Relaxed structures: NiPd

Films of NiPd with (110) faces were cut to different thicknesses. Each has the bulk's composition, and bare surfaces. Indices refer to the conventional cell of the ordered crystal (P4/mmm). On the cubic axes of the simpler crystal in which Pd and Ni aren't told apart, (110) is of the type {100}. The in-plane lattice was held at the bulk's, and all atoms relaxed.

The (110) surface of NiPd (P4/mmm), 5.7 Å film, spin-polarized, relaxed in PBEsol:
6
Lattice="3.5554 0 0 0 3.767 0 0 0 16.7681" pbc="T T F"
Pd 0 1.884 6.472
Ni 1.778 0 6.647
Pd 0 0 8.384
Ni 1.778 1.884 8.384
Ni 1.778 0 10.121
Pd 0 1.884 10.296
